Relaxed structures: ZrTiSi2

In ZrTiSi2, every Si atom was replaced by C or Ge. Each began in the structure of ZrTiSi2, and the atoms and the lattice relaxed within its symmetry.

ZrTiC2 (Pmmn), relaxed in PBE (Quantum ESPRESSO):
{"group": "Pmmn", "origin": 2, "cell": {"a": 3.202, "b": 4.554, "c": 6.396}, "sites": [["C", "2b", 0.25, 0.75, 0.1122], ["C", "2b", 0.25, 0.75, 0.6365], ["Ti", "2a", 0.25, 0.25, 0.1214], ["Zr", "2a", 0.25, 0.25, 0.631]]}

ZrTiGe2 (Pmn21), held on the lattice of ZrTiSi2, relaxed in PBE (Quantum ESPRESSO):
{"group": "Pmn2_1", "cell": {"a": 3.727, "b": 6.769, "c": 5.183}, "sites": [["Ge", "2a", 0, 0.1862, 0.8442], ["Ge", "2a", 0, 0.7164, 0.6544], ["Ti", "2a", 0, 0.0744, 0.3702], ["Zr", "2a", 0, 0.5744, 0.1312]]}
